Relaxed structures: FeCo5

In FeCo5, one Fe atom in 6 was replaced by Mn, Cu or Ru. All runs used one cell of 36 atoms, in which the atoms and the lattice relaxed.

FeCo5 (P-62m), spin-polarized, relaxed in r2SCAN:
{"group": "P-62m", "cell": {"a": 4.277, "c": 4.087}, "sites": [["Co", "2c", "1/3", "2/3", 0], ["Co", "3g", 0, 0.3374, 0.5], ["Fe", "1a", 0, 0, 0]]}

Mn substituting for Fe in FeCo5 (P-62m), 1 in 6, spin-polarized, relaxed in r2SCAN:
{"group": "P-6m2", "cell": {"a": 7.416, "c": 8.209}, "sites": [["Co", "6l", 0.3374, 0.0014, 0], ["Co", "6m", 0.001, 0.3341, 0.5], ["Co", "6n", 0.2207, 0.4414, 0.2464], ["Co", "6n", 0.2259, 0.1129, 0.2545], ["Co", "6n", 0.5546, 0.1093, 0.2504], ["Fe", "1b", 0, 0, 0.5], ["Fe", "1c", "1/3", "2/3", 0], ["Fe", "1d", "1/3", "2/3", 0.5], ["Fe", "1e", "2/3", "1/3", 0], ["Fe", "1f", "2/3", "1/3", 0.5], ["Mn", "1a", 0, 0, 0]]}

Mn substituting for Fe in FeCo5 (P-62m), 1 in 6, spin-polarized, relaxed in PBEsol (doubtful):
{"group": "P-6m2", "cell": {"a": 7.384, "c": 7.977}, "sites": [["Co", "6l", 0.333, 0.0005, 0], ["Co", "6m", 0.3326, 0.0001, 0.5], ["Co", "6n", 0.2213, 0.4426, 0.2498], ["Co", "6n", 0.2236, 0.1118, 0.2477], ["Co", "6n", 0.554, 0.1081, 0.25], ["Fe", "1b", 0, 0, 0.5], ["Fe", "1c", "1/3", "2/3", 0], ["Fe", "1d", "1/3", "2/3", 0.5], ["Fe", "1e", "2/3", "1/3", 0], ["Fe", "1f", "2/3", "1/3", 0.5], ["Mn", "1a", 0, 0, 0]]}

Cu substituting for Fe in FeCo5 (P-62m), 1 in 6, spin-polarized, relaxed in r2SCAN:
{"group": "P-6m2", "cell": {"a": 7.427, "c": 8.145}, "sites": [["Co", "6l", 0, 0.3311, 0], ["Co", "6m", 0.0004, 0.3328, 0.5], ["Co", "6n", 0.2216, 0.4432, 0.2545], ["Co", "6n", 0.2242, 0.1121, 0.2471], ["Co", "6n", 0.5531, 0.1062, 0.2498], ["Cu", "1a", 0, 0, 0], ["Fe", "1b", 0, 0, 0.5], ["Fe", "1c", "1/3", "2/3", 0], ["Fe", "1d", "1/3", "2/3", 0.5], ["Fe", "1e", "2/3", "1/3", 0], ["Fe", "1f", "2/3", "1/3", 0.5]]}

Cu substituting for Fe in FeCo5 (P-62m), 1 in 6, spin-polarized, relaxed in PBEsol:
{"group": "P-6m2", "cell": {"a": 7.393, "c": 8.001}, "sites": [["Co", "6l", 0.3338, 0.0007, 0], ["Co", "6m", 0, 0.3326, 0.5], ["Co", "6n", 0.2217, 0.4434, 0.2501], ["Co", "6n", 0.2238, 0.1119, 0.2495], ["Co", "6n", 0.5542, 0.1084, 0.2505], ["Cu", "1a", 0, 0, 0], ["Fe", "1b", 0, 0, 0.5], ["Fe", "1c", "1/3", "2/3", 0], ["Fe", "1d", "1/3", "2/3", 0.5], ["Fe", "1e", "2/3", "1/3", 0], ["Fe", "1f", "2/3", "1/3", 0.5]]}

Ru substituting for Fe in FeCo5 (P-62m), 1 in 6, spin-polarized, relaxed in r2SCAN:
{"group": "P-6m2", "cell": {"a": 7.441, "c": 8.193}, "sites": [["Co", "6l", 0.3374, 0.0008, 0], ["Co", "6m", 0.0008, 0.3347, 0.5], ["Co", "6n", 0.2208, 0.4417, 0.2495], ["Co", "6n", 0.2273, 0.1136, 0.252], ["Co", "6n", 0.5544, 0.1089, 0.2511], ["Fe", "1b", 0, 0, 0.5], ["Fe", "1c", "1/3", "2/3", 0], ["Fe", "1d", "1/3", "2/3", 0.5], ["Fe", "1e", "2/3", "1/3", 0], ["Fe", "1f", "2/3", "1/3", 0.5], ["Ru", "1a", 0, 0, 0]]}

Ru substituting for Fe in FeCo5 (P-62m), 1 in 6, spin-polarized, relaxed in PBEsol:
{"group": "P-6m2", "cell": {"a": 7.4, "c": 8.007}, "sites": [["Co", "6l", 0.3364, 0.0005, 0], ["Co", "6m", 0.0006, 0.3336, 0.5], ["Co", "6n", 0.2212, 0.4424, 0.2499], ["Co", "6n", 0.2264, 0.1132, 0.2503], ["Co", "6n", 0.5543, 0.1087, 0.2506], ["Fe", "1b", 0, 0, 0.5], ["Fe", "1c", "1/3", "2/3", 0], ["Fe", "1d", "1/3", "2/3", 0.5], ["Fe", "1e", "2/3", "1/3", 0], ["Fe", "1f", "2/3", "1/3", 0.5], ["Ru", "1a", 0, 0, 0]]}
